Relaxed structures: AgAl

In AgAl, every Al atom was replaced by In or Sn. Each began in the structure of AgAl, and the atoms and the lattice relaxed within its symmetry.

AgAl (P-3m1), relaxed in r2SCAN (our DFT code):
{"group": "P-3m1", "cell": {"a": 2.922, "c": 8.949}, "sites": [["Ag", "2d", "1/3", "2/3", 0.1343], ["Al", "2d", "1/3", "2/3", 0.6221]]}

AgAl (P-3m1), relaxed in LDA (CP2K):
{"group": "P-3m1", "cell": {"a": 2.898, "c": 8.749}, "sites": [["Ag", "2d", "1/3", "2/3", 0.1344], ["Al", "2d", "1/3", "2/3", 0.6234]]}

AgIn (P-3m1), relaxed in r2SCAN (our DFT code):
{"group": "P-3m1", "cell": {"a": 3.227, "c": 9.403}, "sites": [["Ag", "2d", "1/3", "2/3", 0.1142], ["In", "2d", "1/3", "2/3", 0.6406]]}

AgIn (P-3m1), relaxed in LDA (CP2K):
{"group": "P-3m1", "cell": {"a": 3.159, "c": 9.225}, "sites": [["Ag", "2d", "1/3", "2/3", 0.1148], ["In", "2d", "1/3", "2/3", 0.6416]]}

AgSn (P-3m1), unstable to distortion according to a learned potential, relaxed in PBEsol (our DFT code):
{"group": "P-3m1", "cell": {"a": 3.178, "c": 9.798}, "sites": [["Ag", "2d", "1/3", "2/3", 0.1093], ["Sn", "2d", "1/3", "2/3", 0.6506]]}

AgSn (P-3m1), unstable to distortion according to a learned potential, relaxed in r2SCAN (our DFT code):
{"group": "P-3m1", "cell": {"a": 3.153, "c": 10.435}, "sites": [["Ag", "2d", "1/3", "2/3", 0.1056], ["Sn", "2d", "1/3", "2/3", 0.6605]]}

AgSn (P-3m1), unstable to distortion according to a learned potential, relaxed in LDA (CP2K):
{"group": "P-3m1", "cell": {"a": 3.099, "c": 10.113}, "sites": [["Ag", "2d", "1/3", "2/3", 0.1069], ["Sn", "2d", "1/3", "2/3", 0.6572]]}

AgSn (P-3m1), held on the lattice of AgAl, relaxed in PBEsol (our DFT code):
{"group": "P-3m1", "cell": {"a": 2.92, "c": 8.844}, "sites": [["Ag", "2d", "1/3", "2/3", 0.1149], ["Sn", "2d", "1/3", "2/3", 0.641]]}

AgSn (P-3m1), held on the lattice of AgAl, relaxed in r2SCAN (our DFT code):
{"group": "P-3m1", "cell": {"a": 2.922, "c": 8.949}, "sites": [["Ag", "2d", "1/3", "2/3", 0.1147], ["Sn", "2d", "1/3", "2/3", 0.6401]]}

AgSn (P-3m1), held on the lattice of AgAl, relaxed in LDA (CP2K):
{"group": "P-3m1", "cell": {"a": 2.898, "c": 8.749}, "sites": [["Ag", "2d", "1/3", "2/3", 0.1155], ["Sn", "2d", "1/3", "2/3", 0.6402]]}
